Crystal record: Pd5PtB4 (C2)

This crystal was derived from Pt3B2 (R-3c) by replacing 83.3% of the Pt by Pd in an ordered pattern.

Method
Our DFT code relaxed the cell in r2SCAN, with our DFT code's soft PAW datasets, plane waves to 500 eV, Gaussian smearing of 0.1 eV. A copy was also relaxed with the hybrid HSE06 (our DFT code) and PBEsol (our DFT code).

Computing times, on virtual CPUs of a shared AMD EPYC server
Method | k-points | One run
r2SCAN (our DFT code) | 7×7×7 | 2.5 min on 1 CPU
PBEsol (our DFT code) | 7×7×7 | 90 s on 1 CPU
r2SCAN+rVV10 (VASP) | 7×7×7 | not given
MS-B86bl (VASP) | 7×7×7 | not given
HSE06 (our DFT code) | 7×7×7 | 82 s on 8 CPUs
One run is the wall time to compute the 10-atom cell from scratch, at fixed geometry with those k-points, plus any analysis of its bands, orbitals and charges, which differs between methods.

HSE06 tends to make a metal's bands too wide and its moments too large, so a GGA is often nearer to measurement. The density of states is a broadened average over interpolated bands, and can be 20% or more from the value at the Fermi level itself.

Structure
The crystal is monoclinic, C2 (No. 5), with a = 9.157 Å, b = 5.727 Å, c = 5.373 Å, β = 121.0°. Its sites are B 4c (0.408, 0.252, 0.102), 4c (0.092, 0.247, 0.412); Pd 4c (0.161, 0.585, 0.319), 4c (0.164, 0.413, 0.825), 2a (0, 0.079, 0); Pt 2b (0, 0.927, 1/2).

Properties
Formation energy (eV/atom): r2SCAN gives −0.181, HSE06 gives −0.275, PBEsol gives −0.205
Volume per atom (Å³): r2SCAN gives 12.07, HSE06 gives 11.95, PBEsol gives 11.82
Bulk modulus (GPa): r2SCAN gives 194, PBEsol gives 200
Density of states within 0.4 eV of E_F (states/eV per atom): r2SCAN gives 0.15, HSE06 gives 0.11, PBEsol gives 0.16
Shear modulus (GPa): r2SCAN gives 63, PBEsol gives 65
Debye temperature from elasticity (K): r2SCAN gives 357, PBEsol gives 360

It has no band gap in r2SCAN, and the states at the Fermi level are mainly B p and Pd d. It has none in HSE06 either.

Stability
At 0 K, PBEsol finds no imaginary vibration at the zone centre. Its r2SCAN energy of mixing from Pt3B2 and Pd3B2 in the R-3c structure is −13 meV/atom.